Relaxed structures: TiV5Pd2

In TiV5Pd2, one Ti atom in 4 was replaced by Sc, Mo or Ta. All runs used one cell of 32 atoms, in which the atoms and the lattice relaxed.

TiV5Pd2 (P-4m2), relaxed in r2SCAN:
{"group": "P-4m2", "cell": {"a": 4.812, "c": 4.837}, "sites": [["Pd", "2g", 0, 0.5, 0.7557], ["Ti", "1a", 0, 0, 0], ["V", "1d", 0, 0, 0.5], ["V", "4k", 0.2506, 0.5, 0.2574]]}

TiV5Pd2 (P-4m2), relaxed in PBEsol:
{"group": "P-4m2", "cell": {"a": 4.782, "c": 4.8}, "sites": [["Pd", "2g", 0, 0.5, 0.7555], ["Ti", "1a", 0, 0, 0], ["V", "1d", 0, 0, 0.5], ["V", "4k", 0.2507, 0.5, 0.2572]]}

TiV5Pd2 (P-4m2), relaxed in r2SCAN+SOC:
{"group": "P-4m2", "cell": {"a": 4.811, "c": 4.837}, "sites": [["Pd", "2g", 0, 0.5, 0.756], ["Ti", "1a", 0, 0, 0], ["V", "1d", 0, 0, 0.5], ["V", "4k", 0.2505, 0.5, 0.2577]]}

TiV5Pd2 (P-4m2), relaxed in HSE06:
{"group": "P-4m2", "cell": {"a": 4.786, "c": 4.826}, "sites": [["Pd", "2g", 0, 0.5, 0.7548], ["Ti", "1a", 0, 0, 0], ["V", "1d", 0, 0, 0.5], ["V", "4k", 0.2498, 0.5, 0.2571]]}

Sc substituting for Ti in TiV5Pd2 (P-4m2), 1 in 4, relaxed in r2SCAN:
{"group": "I-4m2", "cell": {"a": 9.645, "c": 9.717}, "sites": [["Pd", "8i", 0, 0.2505, 0.3785], ["Pd", "8i", 0, 0.2518, 0.8763], ["Sc", "2a", 0, 0, 0], ["Ti", "2b", 0, 0, 0.5], ["Ti", "4f", 0, 0.5, 0.5005], ["V", "2c", 0, 0.5, 0.25], ["V", "2d", 0, 0.5, 0.75], ["V", "4e", 0, 0, 0.2604], ["V", "16j", 0.1252, 0.2497, 0.6286], ["V", "16j", 0.1258, 0.2519, 0.1294]]}

Sc substituting for Ti in TiV5Pd2 (P-4m2), 1 in 4, relaxed in PBEsol:
{"group": "I-4m2", "cell": {"a": 9.586, "c": 9.637}, "sites": [["Pd", "8i", 0, 0.2506, 0.3783], ["Pd", "8i", 0, 0.2519, 0.8761], ["Sc", "2a", 0, 0, 0], ["Ti", "2b", 0, 0, 0.5], ["Ti", "4f", 0, 0.5, 0.5005], ["V", "2c", 0, 0.5, 0.25], ["V", "2d", 0, 0.5, 0.75], ["V", "4e", 0, 0, 0.2596], ["V", "16j", 0.1254, 0.2497, 0.6284], ["V", "16j", 0.1259, 0.252, 0.1292]]}

Sc substituting for Ti in TiV5Pd2 (P-4m2), 1 in 4, relaxed in r2SCAN+SOC:
{"group": "I-4m2", "cell": {"a": 9.644, "c": 9.714}, "sites": [["Pd", "8i", 0, 0.2505, 0.3786], ["Pd", "8i", 0, 0.2518, 0.8763], ["Sc", "2a", 0, 0, 0], ["Ti", "2b", 0, 0, 0.5], ["Ti", "4f", 0, 0.5, 0.5007], ["V", "2c", 0, 0.5, 0.25], ["V", "2d", 0, 0.5, 0.75], ["V", "4e", 0, 0, 0.2604], ["V", "16j", 0.1253, 0.2499, 0.6286], ["V", "16j", 0.1257, 0.2522, 0.1294]]}

Sc substituting for Ti in TiV5Pd2 (P-4m2), 1 in 4, relaxed in HSE06:
{"group": "I-4m2", "cell": {"a": 9.591, "c": 9.703}, "sites": [["Pd", "8i", 0, 0.2505, 0.3777], ["Pd", "8i", 0, 0.2523, 0.8754], ["Sc", "2a", 0, 0, 0], ["Ti", "2b", 0, 0, 0.5], ["Ti", "4f", 0, 0.5, 0.5008], ["V", "2c", 0, 0.5, 0.25], ["V", "2d", 0, 0.5, 0.75], ["V", "4e", 0, 0, 0.2616], ["V", "16j", 0.1249, 0.2497, 0.6282], ["V", "16j", 0.125, 0.2521, 0.1289]]}

Mo substituting for Ti in TiV5Pd2 (P-4m2), 1 in 4, relaxed in r2SCAN:
{"group": "I-4m2", "cell": {"a": 9.63, "c": 9.666}, "sites": [["Mo", "2a", 0, 0, 0], ["Pd", "8i", 0, 0.2501, 0.3762], ["Pd", "8i", 0, 0.2539, 0.8745], ["Ti", "2b", 0, 0, 0.5], ["Ti", "4f", 0, 0.5, 0.0014], ["V", "2c", 0, 0.5, 0.25], ["V", "2d", 0, 0.5, 0.75], ["V", "4e", 0, 0, 0.2433], ["V", "16j", 0.1257, 0.249, 0.627], ["V", "16j", 0.1258, 0.2477, 0.1272]]}

Mo substituting for Ti in TiV5Pd2 (P-4m2), 1 in 4, relaxed in PBEsol:
{"group": "I-4m2", "cell": {"a": 9.567, "c": 9.599}, "sites": [["Mo", "2a", 0, 0, 0], ["Pd", "8i", 0, 0.2501, 0.3761], ["Pd", "8i", 0, 0.2538, 0.8745], ["Ti", "2b", 0, 0, 0.5], ["Ti", "4f", 0, 0.5, 0.0014], ["V", "2c", 0, 0.5, 0.25], ["V", "2d", 0, 0.5, 0.75], ["V", "4e", 0, 0, 0.2446], ["V", "16j", 0.1256, 0.2489, 0.627], ["V", "16j", 0.1258, 0.2476, 0.1272]]}

Mo substituting for Ti in TiV5Pd2 (P-4m2), 1 in 4, relaxed in r2SCAN+SOC:
{"group": "I-4m2", "cell": {"a": 9.628, "c": 9.666}, "sites": [["Mo", "2a", 0, 0, 0], ["Pd", "8i", 0, 0.2501, 0.3763], ["Pd", "8i", 0, 0.254, 0.8746], ["Ti", "2b", 0, 0, 0.5], ["Ti", "4f", 0, 0.5, 0.0016], ["V", "2c", 0, 0.5, 0.25], ["V", "2d", 0, 0.5, 0.75], ["V", "4e", 0, 0, 0.2431], ["V", "16j", 0.1257, 0.2489, 0.627], ["V", "16j", 0.1258, 0.2476, 0.1273]]}

Mo substituting for Ti in TiV5Pd2 (P-4m2), 1 in 4, relaxed in HSE06:
{"group": "I-4m2", "cell": {"a": 9.579, "c": 9.642}, "sites": [["Mo", "2a", 0, 0, 0], ["Pd", "8i", 0, 0.2499, 0.3753], ["Pd", "8i", 0, 0.2533, 0.8732], ["Ti", "2b", 0, 0, 0.5], ["Ti", "4f", 0, 0.5, 0.0017], ["V", "2c", 0, 0.5, 0.25], ["V", "2d", 0, 0.5, 0.75], ["V", "4e", 0, 0, 0.2416], ["V", "16j", 0.1248, 0.2493, 0.6262], ["V", "16j", 0.1261, 0.2479, 0.1265]]}

Ta substituting for Ti in TiV5Pd2 (P-4m2), 1 in 4, relaxed in r2SCAN:
{"group": "I-4m2", "cell": {"a": 9.635, "c": 9.705}, "sites": [["Pd", "8i", 0, 0.2499, 0.3784], ["Pd", "8i", 0, 0.2515, 0.8764], ["Ta", "2a", 0, 0, 0], ["Ti", "2b", 0, 0, 0.5], ["Ti", "4f", 0, 0.5, 0.5001], ["V", "2c", 0, 0.5, 0.25], ["V", "2d", 0, 0.5, 0.75], ["V", "4e", 0, 0, 0.2531], ["V", "16j", 0.1252, 0.2504, 0.1295], ["V", "16j", 0.1253, 0.2501, 0.6286]]}

Ta substituting for Ti in TiV5Pd2 (P-4m2), 1 in 4, relaxed in PBEsol:
{"group": "I-4m2", "cell": {"a": 9.574, "c": 9.637}, "sites": [["Pd", "8i", 0, 0.2499, 0.3783], ["Pd", "8i", 0, 0.2515, 0.8762], ["Ta", "2a", 0, 0, 0], ["Ti", "2b", 0, 0, 0.5], ["Ti", "4f", 0, 0.5, 0.5001], ["V", "2c", 0, 0.5, 0.25], ["V", "2d", 0, 0.5, 0.75], ["V", "4e", 0, 0, 0.2538], ["V", "16j", 0.1252, 0.2505, 0.1294], ["V", "16j", 0.1252, 0.2502, 0.6286]]}

Ta substituting for Ti in TiV5Pd2 (P-4m2), 1 in 4, relaxed in r2SCAN+SOC:
{"group": "I-4m2", "cell": {"a": 9.633, "c": 9.707}, "sites": [["Pd", "8i", 0, 0.2498, 0.3785], ["Pd", "8i", 0, 0.2514, 0.8767], ["Ta", "2a", 0, 0, 0], ["Ti", "2b", 0, 0, 0.5], ["Ti", "4f", 0, 0.5, 0.5], ["V", "2c", 0, 0.5, 0.25], ["V", "2d", 0, 0.5, 0.75], ["V", "4e", 0, 0, 0.2531], ["V", "16j", 0.1252, 0.2504, 0.1296], ["V", "16j", 0.1252, 0.2502, 0.6288]]}

Ta substituting for Ti in TiV5Pd2 (P-4m2), 1 in 4, relaxed in HSE06:
{"group": "I-4m2", "cell": {"a": 9.584, "c": 9.687}, "sites": [["Pd", "8i", 0, 0.2498, 0.3782], ["Pd", "8i", 0, 0.2515, 0.8762], ["Ta", "2a", 0, 0, 0], ["Ti", "2b", 0, 0, 0.5], ["Ti", "4f", 0, 0.5, 0.5002], ["V", "2c", 0, 0.5, 0.25], ["V", "2d", 0, 0.5, 0.75], ["V", "4e", 0, 0, 0.2536], ["V", "16j", 0.1248, 0.2501, 0.6286], ["V", "16j", 0.1249, 0.2506, 0.1296]]}
